Relaxed structures: GaAlPAs

In GaAlPAs, a fraction x of the P atoms was replaced by Sb. Every composition used one cell of 12 atoms with 3 of these sites, and the atoms and the lattice relaxed.

GaAlPAs (Cm), relaxed in vdW-DF2 (VASP):
{"group": "Cm", "cell": {"a": 7.031, "b": 4.059, "c": 7.019, "beta": 109.5}, "sites": [["Al", "2a", 0.4975, 0.5, 0.9927], ["As", "2a", 0.3738, 0, 0.1217], ["Ga", "2a", 0.0025, 0.5, 0.507], ["P", "2a", 0.3762, 0.5, 0.6285]]}

GaAlPAs (Cm), relaxed in LDA (SIESTA):
{"group": "Cm", "cell": {"a": 6.79, "b": 3.92, "c": 6.79, "beta": 109.46}, "sites": [["Al", "2a", 0.4977, 0.5, 0.993], ["As", "2a", 0.3751, 0, 0.1253], ["Ga", "2a", 0.0023, 0.5, 0.507], ["P", "2a", 0.3749, 0.5, 0.6247]]}

Ga3Al3SbP2As3 (Cm), relaxed in PBEsol (VASP):
{"group": "Cm", "cell": {"a": 6.94, "b": 12.033, "c": 6.939, "beta": 109.36}, "sites": [["Al", "2a", 0.494, 0.5, 0.9777], ["Al", "4b", 0.0028, 0.334, 0.01], ["As", "2a", 0.1236, 0.5, 0.8755], ["As", "4b", 0.1256, 0.1708, 0.8746], ["Ga", "2a", 0.0218, 0.5, 0.5013], ["Ga", "4b", 0.4888, 0.3193, 0.4992], ["P", "4b", 0.126, 0.3348, 0.3762], ["Sb", "2a", 0.1241, 0, 0.3756]]}

Ga3Al3SbP2As3 (Cm), relaxed in vdW-DF2 (VASP):
{"group": "Cm", "cell": {"a": 7.178, "b": 12.44, "c": 7.169, "beta": 109.39}, "sites": [["Al", "2a", 0.494, 0.5, 0.9788], ["Al", "4b", 0.0033, 0.3338, 0.0102], ["As", "2a", 0.1256, 0.5, 0.8785], ["As", "4b", 0.1264, 0.1705, 0.8781], ["Ga", "2a", 0.0207, 0.5, 0.5005], ["Ga", "4b", 0.489, 0.3195, 0.4989], ["P", "4b", 0.1245, 0.3347, 0.3724], ["Sb", "2a", 0.1233, 0, 0.3732]]}

Ga3Al3SbP2As3 (Cm), relaxed in LDA (SIESTA):
{"group": "Cm", "cell": {"a": 6.919, "b": 11.994, "c": 6.916, "beta": 109.38}, "sites": [["Al", "2a", 0.4943, 0.5, 0.9782], ["Al", "4b", 0.0026, 0.334, 0.0095], ["As", "2a", 0.124, 0.5, 0.8761], ["As", "4b", 0.1257, 0.1707, 0.875], ["Ga", "2a", 0.0215, 0.5, 0.5016], ["Ga", "4b", 0.489, 0.3196, 0.4992], ["P", "4b", 0.1258, 0.3348, 0.3757], ["Sb", "2a", 0.1241, 0, 0.3752]]}

Ga3Al3Sb2PAs3 (Cm), relaxed in vdW-DF2 (VASP):
{"group": "Cm", "cell": {"a": 7.332, "b": 12.709, "c": 7.336, "beta": 109.34}, "sites": [["Al", "2a", 0.1626, 0.5, 0.9874], ["Al", "4b", 0.1722, 0.1673, 0.0178], ["As", "2a", 0.0408, 0, 0.1226], ["As", "4b", 0.0407, 0.3371, 0.122], ["Ga", "2a", 0.1861, 0, 0.4955], ["Ga", "4b", 0.154, 0.3474, 0.4924], ["P", "2a", 0.0419, 0.5, 0.6271], ["Sb", "4b", 0.0424, 0.1685, 0.6266]]}

Ga3Al3Sb2PAs3 (Cm), relaxed in LDA (SIESTA):
{"group": "Cm", "cell": {"a": 7.055, "b": 12.231, "c": 7.056, "beta": 109.36}, "sites": [["Al", "2a", 0.1695, 0.5, 0.0115], ["Al", "4b", 0.1611, 0.1676, 0.9814], ["As", "2a", 0.2925, 0, 0.875], ["As", "4b", 0.2916, 0.3373, 0.8763], ["Ga", "2a", 0.1475, 0, 0.5051], ["Ga", "4b", 0.1797, 0.3472, 0.5086], ["P", "2a", 0.2925, 0.5, 0.3755], ["Sb", "4b", 0.2915, 0.1686, 0.3751]]}

GaAlSbAs (Cm), relaxed in PBEsol (VASP):
{"group": "Cm", "cell": {"a": 7.223, "b": 4.17, "c": 7.241, "beta": 109.4}, "sites": [["Al", "2a", 0.0055, 0, 0.0162], ["As", "2a", 0.3748, 0, 0.1242], ["Ga", "2a", 0.4947, 0, 0.4842], ["Sb", "2a", 0.3751, 0.5, 0.6254]]}

GaAlSbAs (Cm), relaxed in vdW-DF2 (VASP):
{"group": "Cm", "cell": {"a": 7.496, "b": 4.328, "c": 7.529, "beta": 109.37}, "sites": [["Al", "2a", 0.0051, 0, 0.0151], ["As", "2a", 0.3743, 0, 0.1228], ["Ga", "2a", 0.495, 0, 0.4849], ["Sb", "2a", 0.3756, 0.5, 0.6271]]}

GaAlSbAs (Cm), relaxed in LDA (SIESTA):
{"group": "Cm", "cell": {"a": 7.198, "b": 4.156, "c": 7.211, "beta": 109.42}, "sites": [["Al", "2a", 0.4946, 0.5, 0.9841], ["As", "2a", 0.1254, 0.5, 0.8763], ["Ga", "2a", 0.0052, 0.5, 0.5154], ["Sb", "2a", 0.1249, 0, 0.3743]]}
